Crystal record: Ti5Ru3Ga2 (P3m1)

Ti5Ru3Ga2 was derived from Ti5Cu3Al2 (P3m1; itself made from Ti by substitution) by replacing Al by Ga, then replacing Cu by Ru.

How was it computed?
We optimised the atoms and lattice with plane-wave r2SCAN in our DFT code, keeping the symmetry. We then ran the hybrid HSE06 (our DFT code) on the result. For comparison we relaxed it with PBEsol (our DFT code) and the machine-learned potential PET-OMat-S.

Computing times, on virtual CPUs of a shared AMD EPYC server
Method | k-points | One run
r2SCAN (our DFT code) | 13×13×2 | 92 s on 1 CPU
r2SCAN (VASP) | 13×13×2 | not given
PBEsol (our DFT code) | 13×13×2 | 56 s on 1 CPU
r2SCAN (our DFT code, second run) | 13×13×2 | 53 s on 1 CPU
HSE06 (our DFT code) | 12×12×2 | 91 s on 8 CPUs
PET-OMat-S | n/a | under 1 s on 1 CPU
One run is the wall time to compute the 10-atom cell from scratch, at fixed geometry with those k-points, plus any analysis of its bands, orbitals and charges, which differs between methods.

HSE06 tends to make a metal's bands too wide and its moments too large, so a GGA is often nearer to measurement. The density of states is a broadened average over interpolated bands, and can be 20% or more from the value at the Fermi level itself.

Where are the atoms?
The crystal is trigonal, P3m1 (No. 156), with a = 2.936 Å, c = 20.829 Å. Its sites are Ga 1b (1/3, 2/3, 0.0593), 1b (1/3, 2/3, 0.6554); Ti 1b (1/3, 2/3, 0.2477), 1b (1/3, 2/3, 0.4405), 1c (2/3, 1/3, 0.5487), 1b (1/3, 2/3, 0.8430), 1c (2/3, 1/3, 0.9525); Ru 1c (2/3, 1/3, 0.1566), 1c (2/3, 1/3, 0.3443), 1c (2/3, 1/3, 0.7520).

What is known of its stability?
At 0 K, PET-OMat-S finds no imaginary vibration in a supercell of 40 atoms.

What does the calculation predict?
Formation energy (eV/atom): r2SCAN gives −0.246, PBEsol gives −0.228, PET-OMat-S gives −0.222
Volume per atom (Å³): r2SCAN gives 15.55, PBEsol gives 15.20, PET-OMat-S gives 15.84
Bulk modulus (GPa): PET-OMat-S gives 135
Density of states at E_F (states/eV per atom): r2SCAN gives 0.80, HSE06 gives 0.61, PBEsol gives 0.86

It has no band gap in r2SCAN, and the states at the Fermi level are mainly Ti d and Ru d. It has none in HSE06 either.